Relaxed structures: BN

In BN, one N atom in 18 was replaced by C, O or P. All runs used one cell of 36 atoms, in which the atoms and the lattice relaxed.

BN (P63mc), relaxed in LDA (VASP):
{"group": "P6_3mc", "cell": {"a": 2.527, "c": 4.181}, "sites": [["B", "2b", "1/3", "2/3", 0.0003], ["N", "2b", "1/3", "2/3", 0.3747]]}

C substituting for N in BN (P63mc), 1 in 18, relaxed in LDA (VASP):
{"group": "R3m", "cell": {"a": 7.595, "c": 12.592}, "sites": [["B", "3a", 0, 0, 0.2221], ["B", "3a", 0, 0, 0.5554], ["B", "3a", 0, 0, 0.8892], ["B", "9b", 0.2214, 0.4428, 0.3906], ["B", "9b", 0.222, 0.444, 0.7223], ["B", "9b", 0.2221, 0.4443, 0.0557], ["B", "18c", 0.0007, 0.3338, 0.2226], ["C", "3a", 0, 0, 0.6792], ["N", "3a", 0, 0, 0.0137], ["N", "3a", 0, 0, 0.3466], ["N", "9b", 0.2215, 0.4429, 0.5147], ["N", "9b", 0.2216, 0.4432, 0.1789], ["N", "9b", 0.2222, 0.4443, 0.8469], ["N", "18c", 0.001, 0.3334, 0.0135]]}

O substituting for N in BN (P63mc), 1 in 18, relaxed in LDA (VASP):
{"group": "R3m", "cell": {"a": 7.596, "c": 12.565}, "sites": [["B", "3a", 0, 0, 0.2223], ["B", "3a", 0, 0, 0.5523], ["B", "3a", 0, 0, 0.8889], ["B", "9b", 0.2142, 0.4284, 0.3918], ["B", "9b", 0.2217, 0.1108, 0.3894], ["B", "9b", 0.2222, 0.1111, 0.0561], ["B", "18c", 0.0005, 0.3337, 0.8895], ["N", "3a", 0, 0, 0.0132], ["N", "3a", 0, 0, 0.3463], ["N", "9b", 0.222, 0.444, 0.5131], ["N", "9b", 0.222, 0.111, 0.5137], ["N", "9b", 0.2222, 0.4444, 0.8468], ["N", "18c", 0.0001, 0.3333, 0.6801], ["O", "3a", 0, 0, 0.6766]]}

P substituting for N in BN (P63mc), 1 in 18, relaxed in LDA (VASP):
{"group": "R3m", "cell": {"a": 7.704, "c": 12.753}, "sites": [["B", "3a", 0, 0, 0.2216], ["B", "3a", 0, 0, 0.5399], ["B", "3a", 0, 0, 0.8902], ["B", "9b", 0.2084, 0.4168, 0.3954], ["B", "9b", 0.2208, 0.4416, 0.0534], ["B", "9b", 0.222, 0.111, 0.0558], ["B", "18c", 0.0003, 0.3351, 0.8896], ["N", "3a", 0, 0, 0.0143], ["N", "3a", 0, 0, 0.3456], ["N", "9b", 0.2194, 0.4389, 0.5179], ["N", "9b", 0.2204, 0.4408, 0.1763], ["N", "9b", 0.222, 0.4439, 0.8467], ["N", "18c", 0.0055, 0.3347, 0.0139], ["P", "3a", 0, 0, 0.6808]]}
